Ac4N2O2BrCl (C222)

Ac4N2O2BrCl was derived from Ac2NOBr (I-4m2) by replacing 50% of the Br by Cl in an ordered pattern.

Our DFT code relaxed the cell in r2SCAN, with our DFT code's soft PAW datasets, plane waves to 590 eV, Gaussian smearing of 0.02 eV. That geometry also served for the hybrid HSE06 (VASP). A copy was also relaxed with PBEsol (our DFT code) and the machine-learned potential SevenNet-0.

Computing times, on virtual CPUs of a shared AMD EPYC server
Method | k-points | One run
r2SCAN (our DFT code) | 5×5×5 | 2.7 min on 1 CPU
PBEsol (our DFT code) | 5×5×5 | 1.8 min on 1 CPU
r2SCAN+D3(BJ)-ATM (our DFT code) | 5×5×5 | 1.9 min on 1 CPU
HLE17 (VASP) | 5×5×5 | not given
r2SCANh (VASP) | 3×3×3 | not given
HSE06 (VASP) | 3×3×3 | not given
SevenNet-0 | n/a | under 1 s on 1 CPU
One run is the wall time to compute the 10-atom cell from scratch, at fixed geometry with those k-points, plus any analysis of its bands, orbitals and charges, which differs between methods.

A machine-learned potential finds that this structure, once disturbed, distorts and gains at least 34 meV per atom. Spin-orbit coupling is left out of the properties listed below, though the crystal holds Ac. The formation energy's elemental references include the Br2 molecule.

The crystal is orthorhombic (C222). Its primitive cell in POSCAR format:
Ac4N2O2BrCl
1.0
-4.2565 4.2565 0
-4.2565 -4.2565 0
2.1283 2.1283 6.8271
N O Cl Br Ac
2 2 1 1 4
Direct
0.7499 0.5 0.5
0.2501 0 0.5
0.7499 0 0.5
0.2501 0.5 0.5
0 0 0
0.5 0.5 0
0 0.3377 0.6754
0.5 0.8378 0.6756
0.5 0.1622 0.3244
0 0.6623 0.3246

Band gap (eV): r2SCAN gives 1.34, HSE06 gives 1.76, PBEsol gives 0.92
Formation energy (eV/atom): r2SCAN gives −2.557, PBEsol gives −2.328, SevenNet-0 gives −2.346
Volume per atom (Å³): r2SCAN gives 24.74, PBEsol gives 23.69, SevenNet-0 gives 24.55
Harmonic-mean electron mass (m_e): r2SCAN gives 0.392, PBEsol gives 0.340
Mean electronic permittivity: r2SCAN gives 4.70

In r2SCAN the gap is direct in this ordered cell; the valence edge is mainly N p. HLE17 in the program VASP disagrees on the harmonic-mean electron mass, giving 0.513 m_e.

At 0 K, r2SCAN finds a vibration that is very soft or unstable.